Relaxed structures: Zr8W

Biaxial strain was applied to Zr8W in the (001) plane. Positive strain is tensile. The atoms and the rest of the lattice relaxed, so that the only stress is the imposed one.

Zr8W (I4/mmm), unstable to distortion according to a learned potential, relaxed in r2SCAN:
{"group": "I4/mmm", "cell": {"a": 10.836, "c": 3.404}, "sites": [["W", "2a", 0, 0, 0], ["Zr", "8h", 0.1521, 0.1521, 0.5], ["Zr", "8i", 0, 0.3331, 0]]}

Zr8W (I4/mmm), -1% biaxial strain in the (001) plane, relaxed in r2SCAN:
{"group": "I4/mmm", "cell": {"a": 10.728, "c": 3.45}, "sites": [["W", "2a", 0, 0, 0], ["Zr", "8h", 0.1527, 0.1527, 0.5], ["Zr", "8i", 0, 0.3333, 0]]}

Zr8W (I4/mmm), -1% biaxial strain in the (001) plane, relaxed in PBEsol:
{"group": "I4/mmm", "cell": {"a": 10.582, "c": 3.381}, "sites": [["W", "2a", 0, 0, 0], ["Zr", "8h", 0.1542, 0.1542, 0.5], ["Zr", "8i", 0, 0.3323, 0]]}

Zr8W (I4/mmm), -0.5% biaxial strain in the (001) plane, relaxed in r2SCAN:
{"group": "I4/mmm", "cell": {"a": 10.782, "c": 3.426}, "sites": [["W", "2a", 0, 0, 0], ["Zr", "8h", 0.1524, 0.1524, 0.5], ["Zr", "8i", 0, 0.3332, 0]]}

Zr8W (I4/mmm), -0.5% biaxial strain in the (001) plane, relaxed in PBEsol:
{"group": "I4/mmm", "cell": {"a": 10.636, "c": 3.358}, "sites": [["W", "2a", 0, 0, 0], ["Zr", "8h", 0.1539, 0.1539, 0.5], ["Zr", "8i", 0, 0.3322, 0]]}

Zr8W (I4/mmm), +0.5% biaxial strain in the (001) plane, relaxed in r2SCAN:
{"group": "I4/mmm", "cell": {"a": 10.891, "c": 3.383}, "sites": [["W", "2a", 0, 0, 0], ["Zr", "8h", 0.1518, 0.1518, 0.5], ["Zr", "8i", 0, 0.333, 0]]}

Zr8W (I4/mmm), +0.5% biaxial strain in the (001) plane, relaxed in PBEsol:
{"group": "I4/mmm", "cell": {"a": 10.743, "c": 3.318}, "sites": [["W", "2a", 0, 0, 0], ["Zr", "8h", 0.1534, 0.1534, 0.5], ["Zr", "8i", 0, 0.332, 0]]}

Zr8W (I4/mmm), +1% biaxial strain in the (001) plane, relaxed in r2SCAN:
{"group": "I4/mmm", "cell": {"a": 10.945, "c": 3.365}, "sites": [["W", "2a", 0, 0, 0], ["Zr", "8h", 0.1515, 0.1515, 0.5], ["Zr", "8i", 0, 0.333, 0]]}

Zr8W (I4/mmm), +1% biaxial strain in the (001) plane, relaxed in PBEsol:
{"group": "I4/mmm", "cell": {"a": 10.796, "c": 3.301}, "sites": [["W", "2a", 0, 0, 0], ["Zr", "8h", 0.1531, 0.1531, 0.5], ["Zr", "8i", 0, 0.332, 0]]}

Zr8W (I4/mmm), +1% biaxial strain in the (001) plane, other dimensions held, relaxed in r2SCAN:
{"group": "I4/mmm", "cell": {"a": 10.945, "c": 3.403}, "sites": [["W", "2a", 0, 0, 0], ["Zr", "8h", 0.1512, 0.1512, 0.5], ["Zr", "8i", 0, 0.3332, 0]]}

Zr8W (I4/mmm), +1% biaxial strain in the (001) plane, other dimensions held, relaxed in PBEsol:
{"group": "I4/mmm", "cell": {"a": 10.796, "c": 3.338}, "sites": [["W", "2a", 0, 0, 0], ["Zr", "8h", 0.1527, 0.1527, 0.5], ["Zr", "8i", 0, 0.3321, 0]]}
